Relaxed structures: Mg2HgZnO4

Films of Mg2HgZnO4 with (010) faces were cut to different thicknesses. Each has the bulk's composition, and bare surfaces. Indices refer to the conventional cell of the ordered crystal (Amm2). The in-plane lattice was held at the bulk's, and all atoms relaxed.

Mg2HgZnO4 (Amm2), relaxed in r2SCAN+rVV10:
{"group": "Amm2", "cell": {"a": 3.303, "b": 7.822, "c": 8.403}, "sites": [["Hg", "2a", 0, 0, 0.3182], ["Mg", "4e", 0.5, 0.1821, 0.9922], ["O", "2b", 0.5, 0, 0.1482], ["O", "2b", 0.5, 0, 0.8177], ["O", "4d", 0, 0.1892, 0.523], ["Zn", "2a", 0, 0, 0.6855]]}

The (010) surface of Mg2HgZnO4 (Amm2), 4.0 Å film, relaxed in r2SCAN:
8
Lattice="8.4291 0 0 0 3.3086 0 0 0 16.016" pbc="T T F"
O 8.169 0 6.595
Mg 4.379 1.654 6.668
Hg 1.345 0 8.008
Zn 6.939 0 8.008
O 3.026 1.654 8.008
O 5.739 1.654 8.008
Mg 4.379 1.654 9.348
O 8.169 0 9.421

The (010) surface of Mg2HgZnO4 (Amm2), 4.0 Å film, relaxed in PBE:
8
Lattice="8.5227 0 0 0 3.3489 0 0 0 16.016" pbc="T T F"
O 8.258 0 6.56
Mg 4.426 1.674 6.658
Hg 1.365 0 8.008
Zn 7.022 0 8.008
O 3.055 1.674 8.008
O 5.803 1.674 8.008
Mg 4.426 1.674 9.358
O 8.258 0 9.456

The (010) surface of Mg2HgZnO4 (Amm2), 4.0 Å film, relaxed in r2SCAN+rVV10:
8
Lattice="8.4035 0 0 0 3.3034 0 0 0 16.016" pbc="T T F"
O 8.144 0 6.594
Mg 4.366 1.652 6.666
Hg 1.342 0 8.008
Zn 6.917 0 8.008
O 3.015 1.652 8.008
O 5.723 1.652 8.008
O 8.144 0 9.422
Mg 4.366 1.652 9.35

The (010) surface of Mg2HgZnO4 (Amm2), 8.0 Å film, relaxed in r2SCAN:
16
Lattice="8.4291 0 0 0 3.3086 0 0 0 20.0018" pbc="T T F"
O 4.613 1.654 6.385
Mg 6.352 1.654 6.986
O 7.39 0 7.461
Hg 0.934 0 7.925
Mg 3.835 1.654 8.07
O 2.846 0 8.693
O 5.547 1.654 9.098
Zn 6.413 0 9.414
Zn 2.198 0 10.588
O 1.333 1.654 10.904
O 7.06 0 11.309
Mg 8.05 1.654 11.932
Hg 5.149 0 12.077
O 3.176 0 12.541
Mg 2.137 1.654 13.016
O 0.398 1.654 13.617

The (010) surface of Mg2HgZnO4 (Amm2), 8.0 Å film, relaxed in PBE:
16
Lattice="8.5227 0 0 0 3.3489 0 0 0 20.0018" pbc="T T F"
O 4.668 1.674 6.318
Mg 6.43 1.674 6.942
O 7.476 0 7.357
Hg 0.948 0 7.805
Mg 3.875 1.674 8.025
O 2.872 0 8.645
O 5.631 1.674 9.037
Zn 6.452 0 9.441
Zn 2.191 0 10.561
O 1.37 1.674 10.965
O 7.133 0 11.356
Mg 8.137 1.674 11.977
Hg 5.21 0 12.196
O 3.214 0 12.645
Mg 2.169 1.674 13.06
O 0.406 1.674 13.684

The (010) surface of Mg2HgZnO4 (Amm2), 8.0 Å film, relaxed in r2SCAN+rVV10:
16
Lattice="8.4035 0 0 0 3.3034 0 0 0 20.0018" pbc="T T F"
O 4.594 1.652 6.394
Mg 6.333 1.652 6.989
O 7.366 0 7.475
Hg 0.93 0 7.958
Mg 3.823 1.652 8.082
O 2.844 0 8.706
O 5.523 1.652 9.116
Zn 6.402 0 9.408
Zn 2.2 0 10.594
O 1.322 1.652 10.886
O 7.046 0 11.296
Mg 8.025 1.652 11.92
Hg 5.131 0 12.043
O 3.165 0 12.527
Mg 2.131 1.652 13.013
O 0.392 1.652 13.607

The (010) surface of Mg2HgZnO4 (Amm2), 12.0 Å film, relaxed in r2SCAN:
24
Lattice="8.4291 0 0 0 3.3086 0 0 0 23.9876" pbc="T T F"
O 6.048 0 6.648
Mg 5.199 1.654 6.871
O 3.491 1.654 7.865
Hg 2.072 0 8.393
Zn 6.924 0 8.351
O 6.256 1.654 9.188
O 0.219 0 9.378
Mg 4.37 1.654 9.675
O 3.774 0 10.534
Mg 8.275 1.654 10.466
Zn 2.371 0 11.994
Hg 5.6 0 11.994
O 1.295 1.654 11.994
O 7.055 1.654 11.994
O 3.774 0 13.454
Mg 8.275 1.654 13.522
Mg 4.37 1.654 14.312
O 0.219 0 14.61
O 6.256 1.654 14.8
Hg 2.072 0 15.594
Zn 6.924 0 15.636
O 3.491 1.654 16.123
Mg 5.199 1.654 17.117
O 6.048 0 17.34

The (010) surface of Mg2HgZnO4 (Amm2), 12.0 Å film, relaxed in PBE:
24
Lattice="8.5227 0 0 0 3.3489 0 0 0 23.9876" pbc="T T F"
O 6.1 0 6.564
Mg 5.256 1.674 6.814
O 3.518 1.674 7.811
Hg 2.086 0 8.322
Zn 6.99 0 8.293
O 6.308 1.674 9.123
O 0.218 0 9.339
Mg 4.411 1.674 9.647
Mg 8.39 1.674 10.444
O 3.833 0 10.519
Zn 2.416 0 11.994
Hg 5.682 0 11.994
O 1.321 1.674 11.994
O 7.156 1.674 11.994
O 3.833 0 13.468
Mg 8.39 1.674 13.543
Mg 4.411 1.674 14.34
O 0.218 0 14.649
O 6.308 1.674 14.865
Hg 2.086 0 15.666
Zn 6.99 0 15.695
O 3.518 1.674 16.177
Mg 5.256 1.674 17.174
O 6.1 0 17.424

The (010) surface of Mg2HgZnO4 (Amm2), 12.0 Å film, relaxed in r2SCAN+rVV10:
24
Lattice="8.4035 0 0 0 3.3034 0 0 0 23.9876" pbc="T T F"
O 6.037 0 6.662
Mg 5.183 1.652 6.877
O 3.485 1.652 7.877
Hg 2.071 0 8.417
Zn 6.906 0 8.364
O 6.246 1.652 9.21
O 0.22 0 9.391
Mg 4.36 1.652 9.685
O 3.755 0 10.537
Mg 8.24 1.652 10.469
Zn 2.353 0 11.994
Hg 5.577 0 11.994
O 1.284 1.652 11.994
O 7.025 1.652 11.994
O 3.755 0 13.451
Mg 8.24 1.652 13.519
Mg 4.36 1.652 14.303
O 0.22 0 14.596
O 6.246 1.652 14.778
Hg 2.071 0 15.571
Zn 6.906 0 15.623
O 3.485 1.652 16.111
Mg 5.183 1.652 17.111
O 6.037 0 17.326

The (010) surface of Mg2HgZnO4 (Amm2), 15.9 Å film, relaxed in r2SCAN:
32
Lattice="8.4291 0 0 0 3.3086 0 0 0 27.9735" pbc="T T F"
O 6.079 0 6.61
Mg 5.24 1.654 6.888
O 3.591 1.654 7.961
Zn 7.019 0 8.265
Hg 2.179 0 8.486
O 6.376 1.654 9.139
O 0.273 0 9.362
Mg 4.521 1.654 9.755
Mg 8.193 1.654 10.375
O 3.883 0 10.604
O 6.999 1.654 11.945
Zn 2.444 0 11.979
O 1.348 1.654 11.984
Hg 5.588 0 12.316
Mg 8.318 1.654 13.348
O 3.81 0 13.581
O 8.025 0 14.392
Mg 4.104 1.654 14.625
Hg 1.374 0 15.657
Zn 6.658 0 15.994
O 2.784 1.654 16.029
O 5.563 1.654 15.989
O 8.097 0 17.37
Mg 3.978 1.654 17.598
Mg 0.306 1.654 18.218
O 4.487 0 18.612
O 2.162 1.654 18.834
Hg 6.394 0 19.487
Zn 2.805 0 19.709
O 7.806 1.654 20.013
Mg 1.025 1.654 21.085
O 1.865 0 21.364

The (010) surface of Mg2HgZnO4 (Amm2), 15.9 Å film, relaxed in PBE:
32
Lattice="8.5227 0 0 0 3.3489 0 0 0 27.9735" pbc="T T F"
O 6.117 0 6.5
Mg 5.28 1.674 6.788
O 3.613 1.674 7.872
Zn 7.067 0 8.182
Hg 2.186 0 8.385
O 6.43 1.674 9.069
O 0.263 0 9.284
Mg 4.552 1.674 9.695
Mg 8.291 1.674 10.314
O 3.932 0 10.554
O 7.106 1.674 11.915
Zn 2.487 0 11.958
O 1.38 1.674 11.957
Hg 5.673 0 12.266
Mg 8.434 1.674 13.344
O 3.894 0 13.574
O 8.155 0 14.4
Mg 4.173 1.674 14.63
Hg 1.412 0 15.708
Zn 6.749 0 16.016
O 5.642 1.674 16.016
O 2.845 1.674 16.059
O 8.194 0 17.42
Mg 4.029 1.674 17.659
Mg 0.29 1.674 18.278
O 4.524 0 18.69
O 2.169 1.674 18.904
Hg 6.447 0 19.588
Zn 2.805 0 19.791
O 7.875 1.674 20.102
Mg 1.018 1.674 21.185
O 1.856 0 21.473

The (010) surface of Mg2HgZnO4 (Amm2), 15.9 Å film, relaxed in r2SCAN+rVV10:
32
Lattice="8.4035 0 0 0 3.3034 0 0 0 27.9735" pbc="T T F"
O 6.075 0 6.633
Mg 5.233 1.652 6.913
O 3.589 1.652 7.987
Zn 7.011 0 8.286
Hg 2.182 0 8.521
O 6.366 1.652 9.162
O 0.279 0 9.391
Mg 4.516 1.652 9.779
Mg 8.167 1.652 10.395
O 3.869 0 10.621
Zn 2.425 0 11.986
O 1.333 1.652 11.993
O 6.964 1.652 11.954
Hg 5.563 0 12.337
Mg 8.282 1.652 13.354
O 3.777 0 13.585
O 7.979 0 14.388
Mg 4.08 1.652 14.619
Hg 1.361 0 15.636
Zn 6.626 0 15.987
O 2.762 1.652 16.019
O 5.535 1.652 15.981
O 8.071 0 17.352
Mg 3.966 1.652 17.578
Mg 0.315 1.652 18.195
O 4.48 0 18.582
O 2.165 1.652 18.811
Hg 6.384 0 19.452
Zn 2.81 0 19.687
O 7.791 1.652 19.987
Mg 1.031 1.652 21.06
O 1.873 0 21.34
